Relaxed structures: Au2In2SnSb

In Au2In2SnSb, every In atom was replaced by Pd, Ag or Bi. Each began in the structure of Au2In2SnSb, and the atoms and the lattice relaxed within its symmetry.

Au2In2SnSb (Pmm2), relaxed in r2SCAN (VASP):
{"group": "Pmm2", "cell": {"a": 4.686, "b": 4.812, "c": 13.204}, "sites": [["Au", "1a", 0, 0, 0.5059], ["Au", "1a", 0, 0, 0.9946], ["Au", "1d", 0.5, 0.5, 0.2526], ["Au", "1d", 0.5, 0.5, 0.7453], ["In", "1b", 0, 0.5, 0.121], ["In", "1b", 0, 0.5, 0.6248], ["In", "1c", 0.5, 0, 0.3782], ["In", "1c", 0.5, 0, 0.6262], ["Sb", "1b", 0, 0.5, 0.3797], ["Sb", "1c", 0.5, 0, 0.1303], ["Sn", "1b", 0, 0.5, 0.8732], ["Sn", "1c", 0.5, 0, 0.8684]]}

Au2In2SnSb (Pmm2), relaxed in PBE (CP2K):
{"group": "Pmm2", "cell": {"a": 4.804, "b": 4.805, "c": 13.51}, "sites": [["Au", "1a", 0, 0, 0.0022], ["Au", "1a", 0, 0, 0.4951], ["Au", "1d", 0.5, 0.5, 0.2561], ["Au", "1d", 0.5, 0.5, 0.7469], ["In", "1b", 0, 0.5, 0.376], ["In", "1b", 0, 0.5, 0.6212], ["In", "1c", 0.5, 0, 0.3747], ["In", "1c", 0.5, 0, 0.8755], ["Sb", "1b", 0, 0.5, 0.872], ["Sb", "1c", 0.5, 0, 0.6228], ["Sn", "1b", 0, 0.5, 0.1283], ["Sn", "1c", 0.5, 0, 0.1291]]}

Au2Pd2SnSb (Pmm2), unstable to distortion according to a learned potential, relaxed in r2SCAN (VASP):
{"group": "Pmm2", "cell": {"a": 4.366, "b": 4.916, "c": 12.002}, "sites": [["Au", "1a", 0, 0, 0.0001], ["Au", "1a", 0, 0, 0.5025], ["Au", "1d", 0.5, 0.5, 0.2569], ["Au", "1d", 0.5, 0.5, 0.7457], ["Pd", "1b", 0, 0.5, 0.1118], ["Pd", "1b", 0, 0.5, 0.6123], ["Pd", "1c", 0.5, 0, 0.3651], ["Pd", "1c", 0.5, 0, 0.6303], ["Sb", "1b", 0, 0.5, 0.395], ["Sb", "1c", 0.5, 0, 0.1448], ["Sn", "1b", 0, 0.5, 0.8871], ["Sn", "1c", 0.5, 0, 0.8485]]}

Au2Pd2SnSb (Pmm2), unstable to distortion according to a learned potential, relaxed in PBE (CP2K):
{"group": "Pmm2", "cell": {"a": 4.564, "b": 4.954, "c": 11.91}, "sites": [["Au", "1a", 0, 0, 0.002], ["Au", "1a", 0, 0, 0.5037], ["Au", "1d", 0.5, 0.5, 0.2568], ["Au", "1d", 0.5, 0.5, 0.7411], ["Pd", "1b", 0, 0.5, 0.117], ["Pd", "1b", 0, 0.5, 0.6157], ["Pd", "1c", 0.5, 0, 0.3732], ["Pd", "1c", 0.5, 0, 0.6239], ["Sb", "1b", 0, 0.5, 0.3901], ["Sb", "1c", 0.5, 0, 0.1442], ["Sn", "1b", 0, 0.5, 0.882], ["Sn", "1c", 0.5, 0, 0.8502]]}

Au2Ag2SnSb (Pmm2), relaxed in r2SCAN (VASP):
{"group": "Pmm2", "cell": {"a": 4.629, "b": 4.754, "c": 12.411}, "sites": [["Ag", "1b", 0, 0.5, 0.1222], ["Ag", "1b", 0, 0.5, 0.6222], ["Ag", "1c", 0.5, 0, 0.3776], ["Ag", "1c", 0.5, 0, 0.6224], ["Au", "1a", 0, 0, 0.4993], ["Au", "1a", 0, 0, 0.9975], ["Au", "1d", 0.5, 0.5, 0.2564], ["Au", "1d", 0.5, 0.5, 0.7473], ["Sb", "1b", 0, 0.5, 0.3871], ["Sb", "1c", 0.5, 0, 0.1339], ["Sn", "1b", 0, 0.5, 0.8711], ["Sn", "1c", 0.5, 0, 0.863]]}

Au2Ag2SnSb (Pmm2), relaxed in PBE (CP2K):
{"group": "Pmm2", "cell": {"a": 4.698, "b": 4.806, "c": 12.612}, "sites": [["Ag", "1b", 0, 0.5, 0.1243], ["Ag", "1b", 0, 0.5, 0.6217], ["Ag", "1c", 0.5, 0, 0.3788], ["Ag", "1c", 0.5, 0, 0.6207], ["Au", "1a", 0, 0, 0], ["Au", "1a", 0, 0, 0.4998], ["Au", "1d", 0.5, 0.5, 0.2568], ["Au", "1d", 0.5, 0.5, 0.744], ["Sb", "1b", 0, 0.5, 0.3852], ["Sb", "1c", 0.5, 0, 0.1344], ["Sn", "1b", 0, 0.5, 0.8713], ["Sn", "1c", 0.5, 0, 0.863]]}

Au2Bi2SnSb (Pmm2), relaxed in r2SCAN (VASP):
{"group": "Pmm2", "cell": {"a": 4.859, "b": 4.875, "c": 13.891}, "sites": [["Au", "1a", 0, 0, 0.4932], ["Au", "1a", 0, 0, 0.9895], ["Au", "1d", 0.5, 0.5, 0.2504], ["Au", "1d", 0.5, 0.5, 0.767], ["Bi", "1b", 0, 0.5, 0.1209], ["Bi", "1b", 0, 0.5, 0.6296], ["Bi", "1c", 0.5, 0, 0.3727], ["Bi", "1c", 0.5, 0, 0.6285], ["Sb", "1b", 0, 0.5, 0.374], ["Sb", "1c", 0.5, 0, 0.1202], ["Sn", "1b", 0, 0.5, 0.8767], ["Sn", "1c", 0.5, 0, 0.8772]]}

Au2Bi2SnSb (Pmm2), relaxed in PBE (CP2K):
{"group": "Pmm2", "cell": {"a": 4.919, "b": 4.932, "c": 14.079}, "sites": [["Au", "1a", 0, 0, 0.4942], ["Au", "1a", 0, 0, 0.9926], ["Au", "1d", 0.5, 0.5, 0.25], ["Au", "1d", 0.5, 0.5, 0.7634], ["Bi", "1b", 0, 0.5, 0.122], ["Bi", "1b", 0, 0.5, 0.6281], ["Bi", "1c", 0.5, 0, 0.3727], ["Bi", "1c", 0.5, 0, 0.628], ["Sb", "1b", 0, 0.5, 0.374], ["Sb", "1c", 0.5, 0, 0.1215], ["Sn", "1b", 0, 0.5, 0.8764], ["Sn", "1c", 0.5, 0, 0.8772]]}

Au2Pd2SnSb (Pmm2), held on the lattice of Au2In2SnSb, relaxed in PBEsol (VASP):
{"group": "Pmm2", "cell": {"a": 4.701, "b": 4.721, "c": 13.142}, "sites": [["Au", "1a", 0, 0, 0.0313], ["Au", "1a", 0, 0, 0.4929], ["Au", "1d", 0.5, 0.5, 0.2665], ["Au", "1d", 0.5, 0.5, 0.7122], ["Pd", "1b", 0, 0.5, 0.1453], ["Pd", "1b", 0, 0.5, 0.5962], ["Pd", "1c", 0.5, 0, 0.3756], ["Pd", "1c", 0.5, 0, 0.6033], ["Sb", "1b", 0, 0.5, 0.3861], ["Sb", "1c", 0.5, 0, 0.1556], ["Sn", "1b", 0, 0.5, 0.9202], ["Sn", "1c", 0.5, 0, 0.8148]]}

Au2Pd2SnSb (Pmm2), held on the lattice of Au2In2SnSb, relaxed in r2SCAN (VASP):
{"group": "Pmm2", "cell": {"a": 4.688, "b": 4.811, "c": 13.206}, "sites": [["Au", "1a", 0, 0, 0.034], ["Au", "1a", 0, 0, 0.4914], ["Au", "1d", 0.5, 0.5, 0.2665], ["Au", "1d", 0.5, 0.5, 0.7122], ["Pd", "1b", 0, 0.5, 0.1421], ["Pd", "1b", 0, 0.5, 0.5923], ["Pd", "1c", 0.5, 0, 0.3699], ["Pd", "1c", 0.5, 0, 0.606], ["Sb", "1b", 0, 0.5, 0.388], ["Sb", "1c", 0.5, 0, 0.1576], ["Sn", "1b", 0, 0.5, 0.928], ["Sn", "1c", 0.5, 0, 0.812]]}

Au2Pd2SnSb (Pmm2), held on the lattice of Au2In2SnSb, relaxed in PBE (CP2K):
{"group": "Pmm2", "cell": {"a": 4.798, "b": 4.813, "c": 13.503}, "sites": [["Au", "1a", 0, 0, 0.0437], ["Au", "1a", 0, 0, 0.4896], ["Au", "1d", 0.5, 0.5, 0.269], ["Au", "1d", 0.5, 0.5, 0.7001], ["Pd", "1b", 0, 0.5, 0.1533], ["Pd", "1b", 0, 0.5, 0.5908], ["Pd", "1c", 0.5, 0, 0.3758], ["Pd", "1c", 0.5, 0, 0.5962], ["Sb", "1b", 0, 0.5, 0.3832], ["Sb", "1c", 0.5, 0, 0.1588], ["Sn", "1b", 0, 0.5, 0.9351], ["Sn", "1c", 0.5, 0, 0.8044]]}
